Computed properties of BaTiP2S8 (P-3)

The starting structure is a calculated one from the Alexandria database (agm004876486).

How was it computed?
Structure relaxed by r2SCAN in our DFT code. Also run on that structure: the hybrid HSE06 (our DFT code). Relaxed separately: PBEsol (our DFT code).

Computing times, on virtual CPUs of a shared Intel Xeon server
Method | k-points | One run
r2SCAN (our DFT code) | 5×5×3 | 60 s on 1 CPU
PBEsol (our DFT code) | 5×5×3 | 41 s on 1 CPU
r2SCAN+D3(BJ)-ATM (our DFT code) | 5×5×3 | 33 s on 1 CPU
MGGAC (VASP) | 5×5×3 | not given
DD-RSH-CAM (VASP) | 3×3×2 | not given
HSE06 (our DFT code) | 3×3×2 | 92 s on 1 CPU
PBEsol+DMFT (w2dynamics) | 6×6×4 | not given
One run is the wall time to compute the 12-atom cell from scratch, at fixed geometry with those k-points, plus any analysis of its bands, orbitals and charges, which differs between methods. One run of DD-RSH-CAM (VASP) leaves out the run for its permittivity. DMFT's k-points and times are for primitive cells, which can have fewer atoms, and one run covers its bands and all the iterations of its loop.

The formation energy's elemental references include orthorhombic P and the S8 molecule.

Where are the atoms?
{"space_group": "P-3 (No. 147)", "abc_angstrom": [5.966, 5.966, 8.643], "angles": [90, 90, 120], "sites": [["P", "2d", 0.3333, 0.6667, 0.2654], ["S", "2d", 0.3333, 0.6667, 0.0349], ["S", "6g", 0.0023, 0.3304, 0.3335], ["Ti", "1b", 0, 0, 0.5], ["Ba", "1a", 0, 0, 0]]}

Ti has 6 S at 2.44 Å; P has 4 S at 1.99 to 2.08 Å.

What is known of its stability?
At 0 K, r2SCAN finds no imaginary vibration at the zone centre, though the machine-learned potential PET-OMat-S+D3(BJ) finds it unstable, with imaginary vibration in a supercell of 48 atoms (down to 36i cm⁻¹).

What does the calculation predict?
Property | r2SCAN | HSE06 | PBEsol
Band gap (eV) | 0.96 | 1.56 | 0.73
Formation energy (eV/atom) | −0.979 | n/a | −0.858
Volume per atom (Å³) | 22.20 | n/a | 21.07
Bulk modulus (GPa) | n/a | n/a | 37
Harmonic-mean electron mass (m_e) | 1.820 | n/a | 1.419
Harmonic-mean hole mass (m_e) | 1.06 | n/a | 1.01

In r2SCAN the gap is indirect; the valence edge is mainly S p; the conduction edge is mainly Ti d and S p. Dynamical mean-field theory (PBEsol+DMFT in w2dynamics; U = 3.7 eV and J = 0.57 eV on Ti d; a static U of 2 eV on P p and 3 eV on S p) describes the paramagnet at 600 K. Such results depend on U and J, and a gap is typically 0.6 eV off. The paramagnet is an insulator, whose states are 3% Ti d just below the gap and 74% just above. It has a gap of about 0.9 eV and no large unscreened d moment.